Relaxed structures: Sn3Ge3N8

Biaxial strain was applied to Sn3Ge3N8 in the (001) plane. Positive strain is tensile. Indices refer to the conventional cell of the ordered crystal (Pm). The atoms and the rest of the lattice relaxed, so that the only stress is the imposed one.

Sn3Ge3N8 (Pm), +0.75% biaxial strain in the (001) plane, relaxed in PBEsol (GPAW):
{"group": "Pm", "cell": {"a": 8.345, "b": 3.27, "c": 8.439, "beta": 119.06}, "sites": [["Ge", "1a", 0.2525, 0, 0.8436], ["Ge", "1a", 0.5915, 0, 0.7542], ["Ge", "1b", 0.3971, 0.5, 0.2293], ["N", "1a", 0.3118, 0, 0.2764], ["N", "1a", 0.3451, 0, 0.6846], ["N", "1a", 0.7205, 0, 0.0042], ["N", "1a", 0.999, 0, 0.7031], ["N", "1b", 0.0077, 0.5, 0.363], ["N", "1b", 0.3276, 0.5, 0.9794], ["N", "1b", 0.6462, 0.5, 0.6775], ["N", "1b", 0.6484, 0.5, 0.3269], ["Sn", "1a", 0.1669, 0, 0.4157], ["Sn", "1b", 0.7436, 0.5, 0.1488], ["Sn", "1b", 0.8424, 0.5, 0.5934]]}

Sn3Ge3N8 (Pm), +1.5% biaxial strain in the (001) plane, relaxed in PBEsol (GPAW):
{"group": "Pm", "cell": {"a": 8.407, "b": 3.294, "c": 8.416, "beta": 119.4}, "sites": [["Ge", "1a", 0.2518, 0, 0.8425], ["Ge", "1a", 0.5884, 0, 0.7541], ["Ge", "1b", 0.4001, 0.5, 0.2302], ["N", "1a", 0.317, 0, 0.2782], ["N", "1a", 0.3431, 0, 0.6825], ["N", "1a", 0.7159, 0, 0.0051], ["N", "1a", 0.9984, 0, 0.7023], ["N", "1b", 0.0105, 0.5, 0.3576], ["N", "1b", 0.3263, 0.5, 0.9782], ["N", "1b", 0.6457, 0.5, 0.6805], ["N", "1b", 0.6505, 0.5, 0.3291], ["Sn", "1a", 0.1665, 0, 0.411], ["Sn", "1b", 0.7443, 0.5, 0.1502], ["Sn", "1b", 0.8415, 0.5, 0.5986]]}

Sn3Ge3N8 (Pm), +2.25% biaxial strain in the (001) plane, relaxed in PBEsol (GPAW):
{"group": "Pm", "cell": {"a": 8.391, "b": 3.319, "c": 8.466, "beta": 119.68}, "sites": [["Ge", "1a", 0.4096, 0, 0.251], ["Ge", "1a", 0.8314, 0, 0.5854], ["Ge", "1b", 0.1719, 0.5, 0.4031], ["N", "1a", 0.042, 0, 0.3223], ["N", "1a", 0.2961, 0, 0.9977], ["N", "1a", 0.6606, 0, 0.341], ["N", "1a", 0.705, 0, 0.7112], ["N", "1b", 0.3214, 0.5, 0.6527], ["N", "1b", 0.3478, 0.5, 0.3246], ["N", "1b", 0.6618, 0.5, 0.0134], ["N", "1b", 0.9617, 0.5, 0.6452], ["Sn", "1a", 0.7601, 0, 0.1664], ["Sn", "1b", 0.2372, 0.5, 0.8409], ["Sn", "1b", 0.5935, 0.5, 0.7452]]}

Sn3Ge3N8 (Pm), +2.25% biaxial strain in the (001) plane, other dimensions held, relaxed in PBEsol (GPAW):
{"group": "Pm", "cell": {"a": 8.47, "b": 3.319, "c": 8.504, "beta": 119.25}, "sites": [["Ge", "1a", 0.2473, 0, 0.8397], ["Ge", "1a", 0.5876, 0, 0.7593], ["Ge", "1b", 0.4017, 0.5, 0.2272], ["N", "1a", 0.324, 0, 0.2809], ["N", "1a", 0.342, 0, 0.6828], ["N", "1a", 0.7073, 0, 0.0078], ["N", "1a", 0.9948, 0, 0.6937], ["N", "1b", 0.0176, 0.5, 0.3508], ["N", "1b", 0.3175, 0.5, 0.9748], ["N", "1b", 0.6482, 0.5, 0.6887], ["N", "1b", 0.6521, 0.5, 0.329], ["Sn", "1a", 0.1723, 0, 0.4115], ["Sn", "1b", 0.7509, 0.5, 0.155], ["Sn", "1b", 0.8367, 0.5, 0.599]]}
